Orthorhombic Ga2AlTe4 from first principles

Ga2AlTe4 was modelled from Ga2AlTe4 (I-42m) by rearranging the Al and Ga atoms into a pattern of space group Aem2.

Method
We optimised the atoms and lattice with plane-wave PBEsol in GPAW, keeping the symmetry. We then ran MVS (VASP) on the result. For comparison we relaxed it with the machine-learned potential PET-OMat-S.

Computing times, on virtual CPUs of a shared Intel Xeon server
Method | k-points | One run
PBEsol (GPAW) | 6×6×5 | 2.3 min on 4 CPUs
r2SCAN (VASP) | 6×6×5 | not given
MVS (VASP) | 6×6×5 | not given
PET-OMat-S | n/a | under 1 s on 1 CPU
One run is the wall time to compute the 14-atom cell from scratch, at fixed geometry with those k-points, plus any analysis of its bands, orbitals and charges, which differs between methods.

MVS is the meta-GGA “made very simple”, a forerunner of SCAN. The density of states is a broadened average over interpolated bands, and can be 20% or more from the value at the Fermi level itself. The k-mesh alone changes the proportions of a cell here by 13.5%, so axial ratios and single lattice constants are uncertain by about that much.

Properties
Formation energy (eV/atom): PBEsol gives −0.241, PET-OMat-S gives −0.301
Volume per atom (Å³): PBEsol gives 30.80, PET-OMat-S gives 33.68
Bulk modulus (GPa): PET-OMat-S gives 23
Density of states within 0.4 eV of E_F (states/eV per atom): PBEsol gives 0.26, MVS gives 0.21

It has no band gap in PBEsol, and the states at the Fermi level are mainly Te p and Ga s.

Stability
At 0 K, PET-OMat-S finds no imaginary vibration in a supercell of 56 atoms. In PBEsol another ordering, of space group Fmm2, lies 20 meV/atom lower.

Structure
The crystal is orthorhombic (Aem2). Its primitive cell in extended XYZ format, in Å:
14
Lattice="-2.9533 2.9533 5.4932 2.9533 -2.9533 5.4932 6.6457 6.6457 0" pbc="T T T"
Ga 0.018 0.018 0.041
Ga 3.305 3.305 5.534
Ga 3.508 6.461 2.879
Ga 6.461 3.508 2.879
Al 3.138 0.185 2.865
Al 0.185 3.138 2.865
Te 1.418 -1.296 4.178
Te 1.666 4.858 4.178
Te 1.714 1.714 1.214
Te 5.005 5.005 6.619
Te -1.296 1.418 4.178
Te 4.858 1.666 4.178
Te 1.609 1.609 6.707
Te 4.963 4.963 1.126